In5P2AsSb2 (R3m)

The starting structure is that of InP (F-43m), with 2/5 of the P replaced by Sb and 1/5 of the P replaced by As in one ordered arrangement.

Method
The geometry is from r2SCAN (our DFT code, 500 eV cutoff) under symmetry constraints. Values from PBEsol (our DFT code) and the machine-learned potential MACE-MPA-0+D3(BJ) follow a separate relaxation.

Computing times, on virtual CPUs of a shared Intel Xeon (Granite Rapids) server
Method | k-points | One run
r2SCAN (our DFT code) | 6×6×6 | 2.1 min on 8 CPUs
r2SCAN (VASP) | 6×6×6 | not given
PBEsol (our DFT code) | 6×6×6 | 97 s on 4 CPUs
r2SCAN+rVV10 (our DFT code) | 6×6×6 | 6.8 min on 1 CPU
HSE03 (our DFT code) | 4×4×4 | 4.1 min on 8 CPUs
MACE-MPA-0+D3(BJ) | n/a | under 1 s on 1 CPU
One run is the wall time to compute the 10-atom cell from scratch, at fixed geometry with those k-points, plus any analysis of its bands, orbitals and charges, which differs between methods.

The formation energy's elemental references include orthorhombic P.

Structure
{"space_group": "R3m (No. 160, hexagonal axes)", "abc_angstrom": [4.388, 4.388, 53.908], "angles": [90, 90, 120], "sites": [["P", "3a", 0, 0, 0.7473], ["P", "3a", 0, 0, 0.3523], ["As", "3a", 0, 0, 0.55], ["In", "3a", 0, 0, 0.005], ["In", "3a", 0, 0, 0.5989], ["In", "3a", 0, 0, 0.2009], ["In", "3a", 0, 0, 0.7947], ["In", "3a", 0, 0, 0.4], ["Sb", "3a", 0, 0, 0.9525], ["Sb", "3a", 0, 0, 0.1484]]}

Properties
Formation energy (eV/atom): r2SCAN gives −0.272, PBEsol gives −0.102, MACE-MPA-0+D3(BJ) gives −0.083
Volume per atom (Å³): r2SCAN gives 29.97, PBEsol gives 29.51, MACE-MPA-0+D3(BJ) gives 29.81
Bulk modulus (GPa): MACE-MPA-0+D3(BJ) gives 53

It has no band gap in r2SCAN.

Stability
At 0 K, MACE-MPA-0+D3(BJ) finds no imaginary vibration in a supercell of 40 atoms.